Orthorhombic MgPd4Zn2Ga from first principles

MgPd4Zn2Ga was derived from MgPd4Zn2Ga (P4/mmm) by rearranging the Mg and Ga atoms into a pattern of space group Amm2.

Method
VASP relaxed the cell in r2SCAN, with PBE PAW potentials (Mg, Zn, Ga_d, Pd), a 450 eV cutoff, Gaussian smearing of 0.1 eV. A copy was also relaxed with the machine-learned potential PET-OMat-S.

Computing times, on virtual CPUs of a shared Intel Xeon server
Method | k-points | One run
r2SCAN (VASP) | 5×5×5 | not given
r2SCAN (GPAW) | 5×5×5 | 5.6 h on 8 CPUs
PET-OMat-S | n/a | under 1 s on 1 CPU
One run is the wall time to compute the 24-atom cell from scratch, at fixed geometry with those k-points, plus any analysis of its bands, orbitals and charges, which differs between methods.

The density of states is a broadened average over interpolated bands, and can be 20% or more from the value at the Fermi level itself. The k-mesh alone can make changes of about 3% in the density of states, so its trend here is hardly resolved.

Structure
data_MgPd4Zn2Ga
_symmetry_space_group_name_H-M 'Amm2'
_symmetry_Int_Tables_number 38
_cell_length_a 6.858
_cell_length_b 5.813
_cell_length_c 17.397
_cell_angle_alpha 90
_cell_angle_beta 90
_cell_angle_gamma 90
loop_
_atom_site_label
_atom_site_fract_x
_atom_site_fract_y
_atom_site_fract_z
Mg1 0 0 0.9983
Mg2 0 0 0.3339
Ga1 0 0 0.6682
Zn1 0.5 0 0.0037
Zn2 0.5 0 0.3329
Zn3 0.5 0 0.664
Zn4 0 0 0.4974
Zn5 0 0 0.8327
Zn6 0 0 0.1696
Mg3 0.5 0 0.5013
Ga2 0.5 0 0.8331
Ga3 0.5 0 0.165
Pd1 0.258 0.2538 0.4153
Pd2 0.257 0.2527 0.2489
Pd3 0.2447 0.2503 0.0857

Properties
Property | r2SCAN | PET-OMat-S
Formation energy (eV/atom) | −0.642 | −0.631
Volume per atom (Å³) | 14.45 | 14.93
Bulk modulus (GPa) | n/a | 127
Density of states within 0.4 eV of E_F (states/eV per atom) | 0.29 | n/a

It has no band gap in r2SCAN.

Stability
At 0 K, PET-OMat-S finds no imaginary vibration at the zone centre. In r2SCAN another ordering, of space group Cmmm, lies 4 meV/atom lower.